Relaxed structures: BaSrPtSi

The outermost plane of Ba on both faces of a (11-20) film of BaSrPtSi was replaced by K, Ca or La. The film has 20 atoms in its cell. They relaxed, at the in-plane lattice that an earlier step gave it.

A (11-20) film of BaSrPtSi, about 11 Å thick (on the ordered crystal's own axes), relaxed in PBEsol:
20
Lattice="8.7984 -0.0093 0 -2.0785 7.1234 0 0 0 21.5438" pbc="T T F"
Ba 7.491 3.351 6.166
Si 4.918 5.36 6.447
Sr 3.805 2.367 6.52
Pt 6.326 0.507 6.805
Pt 5.334 4.152 8.519
Ba -2.053 7.113 8.584
Si 6.006 1.834 8.731
Sr 2.668 5.905 8.671
Pt 6.375 0.605 10.772
Sr 3.705 2.439 10.772
Ba -1.024 3.634 10.772
Si 4.977 5.326 10.772
Si 6.006 1.834 12.812
Sr 2.668 5.905 12.873
Pt 5.334 4.152 13.025
Ba -2.053 7.113 12.96
Pt 6.326 0.507 14.739
Sr 3.805 2.367 15.024
Si 4.918 5.36 15.097
Ba 7.491 3.351 15.378

A (11-20) film of BaSrPtSi, about 11 Å thick (on the ordered crystal's own axes), relaxed in r2SCAN:
20
Lattice="8.7984 -0.0093 0 -2.0785 7.1234 0 0 0 21.5438" pbc="T T F"
Ba 7.533 3.344 6.072
Si 4.923 5.366 6.398
Sr 3.775 2.365 6.46
Pt 6.322 0.512 6.787
Pt 5.336 4.154 8.468
Sr 2.637 5.882 8.639
Ba -2.007 7.121 8.555
Si 5.99 1.836 8.719
Pt 6.368 0.614 10.772
Sr 3.673 2.433 10.772
Ba -0.993 3.646 10.772
Si 4.958 5.329 10.772
Si 5.99 1.836 12.825
Sr 2.637 5.882 12.905
Ba -2.007 7.121 12.989
Pt 5.336 4.154 13.075
Pt 6.322 0.512 14.756
Sr 3.775 2.365 15.084
Si 4.923 5.366 15.146
Ba 7.533 3.344 15.472

A (11-20) film of BaSrPtSi, about 11 Å thick (on the ordered crystal's own axes), with K for the outermost Ba, relaxed in PBEsol:
20
Lattice="8.7984 -0.0093 0 -2.0785 7.1234 0 0 0 22.2104" pbc="T T F"
K 7.677 3.434 6.41
Sr 3.867 2.321 6.835
Si 4.814 5.333 6.883
Pt 6.284 0.455 7.209
Pt 5.304 4.143 8.883
Ba -2.051 7.122 8.898
Si 6.011 1.845 9.071
Sr 2.606 5.912 9.069
Pt 6.427 0.629 11.105
Sr 3.669 2.442 11.105
Ba -1.039 3.657 11.105
Si 4.943 5.324 11.105
Si 6.011 1.845 13.14
Sr 2.606 5.912 13.142
Pt 5.304 4.143 13.327
Ba -2.051 7.122 13.312
Pt 6.284 0.455 15.001
Si 4.814 5.333 15.327
Sr 3.867 2.321 15.376
K 7.677 3.434 15.801

A (11-20) film of BaSrPtSi, about 11 Å thick (on the ordered crystal's own axes), with K for the outermost Ba, relaxed in r2SCAN:
20
Lattice="8.7984 -0.0093 0 -2.0785 7.1234 0 0 0 22.2104" pbc="T T F"
K 7.698 3.434 6.333
Sr 3.851 2.314 6.763
Si 4.82 5.339 6.844
Pt 6.285 0.458 7.184
Pt 5.302 4.14 8.845
Ba 0.073 0.017 8.867
Sr 2.58 5.889 9.036
Si 5.999 1.841 9.052
Pt 6.408 0.635 11.105
Sr 3.648 2.435 11.105
Ba -1.017 3.669 11.105
Si 4.925 5.331 11.105
Si 5.999 1.841 13.159
Sr 2.58 5.889 13.174
Ba 0.073 0.017 13.343
Pt 5.302 4.14 13.365
Pt 6.285 0.458 15.027
Sr 3.851 2.314 15.447
Si 4.82 5.339 15.366
K 7.698 3.434 15.878

A (11-20) film of BaSrPtSi, about 11 Å thick (on the ordered crystal's own axes), with Ca for the outermost Ba, relaxed in PBEsol:
20
Lattice="8.7984 -0.0093 0 -2.0785 7.1234 0 0 0 22.2104" pbc="T T F"
Sr 3.861 2.373 6.777
Si 4.975 5.363 6.811
Ca 7.32 3.367 6.878
Pt 6.387 0.531 7.152
Ba 0.057 0.026 8.905
Pt 5.335 4.147 8.878
Sr 2.67 5.884 8.979
Si 5.964 1.801 9.082
Pt 6.378 0.573 11.105
Sr 3.685 2.431 11.105
Ba -1.012 3.624 11.105
Si 4.993 5.322 11.105
Si 5.964 1.801 13.128
Sr 2.67 5.884 13.231
Ba 0.057 0.026 13.305
Pt 5.335 4.147 13.333
Pt 6.387 0.531 15.059
Ca 7.32 3.367 15.332
Sr 3.861 2.373 15.433
Si 4.975 5.363 15.4

A (11-20) film of BaSrPtSi, about 11 Å thick (on the ordered crystal's own axes), with Ca for the outermost Ba, relaxed in r2SCAN:
20
Lattice="8.7984 -0.0093 0 -2.0785 7.1234 0 0 0 22.2104" pbc="T T F"
Sr 3.83 2.383 6.709
Ca 7.365 3.37 6.844
Si 4.995 5.37 6.768
Pt 6.381 0.539 7.133
Pt 5.339 4.147 8.833
Ba 0.104 0.039 8.879
Sr 2.635 5.854 8.937
Si 5.942 1.796 9.069
Pt 6.363 0.572 11.105
Sr 3.651 2.42 11.105
Ba -0.984 3.629 11.105
Si 4.971 5.32 11.105
Si 5.942 1.796 13.142
Ba 0.104 0.039 13.332
Sr 2.635 5.854 13.273
Pt 5.339 4.147 13.377
Pt 6.381 0.539 15.077
Ca 7.365 3.37 15.366
Si 4.995 5.37 15.442
Sr 3.83 2.383 15.502

A (11-20) film of BaSrPtSi, about 11 Å thick (on the ordered crystal's own axes), with La for the outermost Ba, relaxed in PBEsol:
20
Lattice="8.7984 -0.0093 0 -2.0785 7.1234 0 0 0 22.2104" pbc="T T F"
Si 5.021 5.374 6.724
Sr 3.783 2.415 6.805
La 7.225 3.325 6.799
Pt 6.332 0.551 7.029
Ba 0.046 0.009 8.877
Pt 5.371 4.144 8.897
Sr 2.742 5.902 8.937
Si 6.022 1.78 9.053
Pt 6.315 0.56 11.105
Sr 3.741 2.438 11.105
Ba -0.995 3.594 11.105
Si 5.035 5.345 11.105
Si 6.022 1.78 13.158
Ba 0.046 0.009 13.333
Pt 5.371 4.144 13.313
Sr 2.742 5.902 13.274
Pt 6.332 0.551 15.182
Sr 3.783 2.415 15.405
La 7.225 3.325 15.411
Si 5.021 5.374 15.487

A (11-20) film of BaSrPtSi, about 11 Å thick (on the ordered crystal's own axes), with La for the outermost Ba, relaxed in r2SCAN:
20
Lattice="8.7984 -0.0093 0 -2.0785 7.1234 0 0 0 22.2104" pbc="T T F"
La 7.249 3.321 6.724
Si 5.031 5.374 6.672
Sr 3.742 2.429 6.751
Pt 6.322 0.55 7.004
Ba 0.092 0.011 8.849
Pt 5.383 4.148 8.867
Sr 2.715 5.885 8.905
Si 6.014 1.786 9.03
Pt 6.313 0.573 11.105
Sr 3.713 2.422 11.105
Ba -0.954 3.594 11.105
Si 5.014 5.336 11.105
Si 6.014 1.786 13.181
Pt 5.383 4.148 13.344
Sr 2.715 5.885 13.305
Ba 0.092 0.011 13.361
Pt 6.322 0.55 15.206
Sr 3.742 2.429 15.459
La 7.249 3.321 15.487
Si 5.031 5.374 15.538
